Monoclinic Ti4As4Te3Se from first principles

Ti4As4Te3Se was derived from TiAsTe (Immm) by replacing 25% of the Te by Se in an ordered pattern.

Structure relaxed by r2SCAN in our DFT code. Also run on that structure: LDA (VASP). Relaxed separately: PBEsol (our DFT code) and the machine-learned potential PET-MAD-S 1.6.

Computing times, on virtual CPUs of a shared Intel Xeon server
Method | k-points | One run
r2SCAN (our DFT code) | 6×5×6 | 4.8 min on 1 CPU
PBEsol (our DFT code) | 6×5×6 | 2.6 min on 1 CPU
LDA (VASP) | 6×5×6 | not given
PET-MAD-S 1.6 | n/a | under 1 s on 1 CPU
PBEsol+DMFT (w2dynamics) | 6×6×6 | not given
One run is the wall time to compute the 12-atom cell from scratch, at fixed geometry with those k-points, plus any analysis of its bands, orbitals and charges, which differs between methods. DMFT's k-points and times are for primitive cells, which can have fewer atoms, and one run covers its bands and all the iterations of its loop.

The density of states is a broadened average over interpolated bands, and can be 20% or more from the value at the Fermi level itself.

The crystal is monoclinic, C2 (No. 5), with a = 6.324 Å, b = 12.716 Å, c = 6.326 Å, β = 111.4°. Its sites are Ti 4c (0.244, 0.1287, 0.745), 4c (0.244, 0.8691, 0.255); As 4c (0.127, 0.2507, 0.372), 4c (0.373, 0.2491, 0.126); Se 2b (0, 0.9662, 1/2); Te 2a (0, 0.4587, 0), 2b (0, 0.5403, 1/2), 2a (0, 0.0395, 0).

Property | r2SCAN | PBEsol | PET-MAD-S 1.6 | LDA
Formation energy (eV/atom) | −0.809 | −0.802 | −0.821 | n/a
Volume per atom (Å³) | 19.74 | 19.01 | 19.99 | n/a
Bulk modulus (GPa) | n/a | 101 | 76 | n/a
Density of states within 0.4 eV of E_F (states/eV per atom) | 0.21 | 0.22 | n/a | 0.25
Shear modulus (GPa) | n/a | 76 | 55 | n/a
Debye temperature from elasticity (K) | n/a | 407 | 350 | n/a

It has no band gap in r2SCAN. Dynamical mean-field theory (PBEsol+DMFT in w2dynamics; U = 3.7 eV and J = 0.57 eV on Ti d; a static U of 2 eV on As p and 3 eV on Se p and 2 eV on Te p) describes the paramagnet at 600 K. Such results depend on U and J, and some true Mott insulators stay metals. The paramagnet is a Fermi liquid. It has a mass enhancement of 1.1 and no large unscreened d moment.

At 0 K, r2SCAN finds no imaginary vibration at the zone centre. Its r2SCAN energy of mixing from TiAsTe and TiAsSe in the Immm structure is +13 meV/atom.